Ti3Mn8Al (P3m1)

The starting structure is a calculated one, made by putting other elements into a structure from the Materials Project or the Crystallography Open Database and relaxing it with the learned potential PET-OMat.

How was it computed?
We optimised the atoms and lattice with plane-wave r2SCAN in VASP, keeping the symmetry. For comparison we relaxed it with PBEsol (VASP) and the machine-learned potential MACE-MPA-0.

Computing times, on virtual CPUs of a shared Intel Xeon server
Method | k-points | One run
r2SCAN (VASP) | 9×9×5 | not given
r2SCAN (GPAW) | 9×9×5 | 7.7 min on 8 CPUs
PBEsol (VASP) | 9×9×5 | not given
LAK (VASP) | 9×9×5 | not given
MACE-MPA-0 | n/a | under 1 s on 1 CPU
One run is the wall time to compute the 12-atom cell from scratch, at fixed geometry with those k-points, plus any analysis of its bands, orbitals and charges, which differs between methods.

The properties listed below are for a state with no moment on Mn. The formation energy's elemental references include antiferromagnetic fcc Mn. The density of states is a broadened average over interpolated bands, and can be 20% or more from the value at the Fermi level itself.

Where are the atoms?
The crystal is trigonal (P3m1). Its primitive cell in extended XYZ format, in Å:
12
Lattice="4.6818 0 0 -2.3409 4.0546 0 0 0 7.7178" pbc="T T T"
Al 0 2.703 6.764
Ti 0 0 0.002
Ti 0 0 2.908
Ti 0 2.703 3.93
Mn 2.341 1.352 3.352
Mn 2.341 1.352 7.251
Mn 1.12 2.056 1.456
Mn 0 3.996 1.456
Mn -1.12 2.056 1.456
Mn 3.553 0.652 5.33
Mn 2.341 2.751 5.33
Mn 1.129 0.652 5.33

What does the calculation predict?
Method | Formation energy (eV/atom) | Volume per atom (Å³) | Bulk modulus (GPa) | Density of states within 0.4 eV of E_F (states/eV per atom)
r2SCAN | −0.005 | 12.21 | n/a | 1.07
PBEsol | −0.336 | 12.03 | n/a | 1.14
MACE-MPA-0 | −0.327 | 12.53 | 176 | n/a

It has no band gap in r2SCAN, and the states at the Fermi level are mainly Mn d.

What is known of its stability?
At 0 K, MACE-MPA-0 finds no imaginary vibration in a supercell of 48 atoms.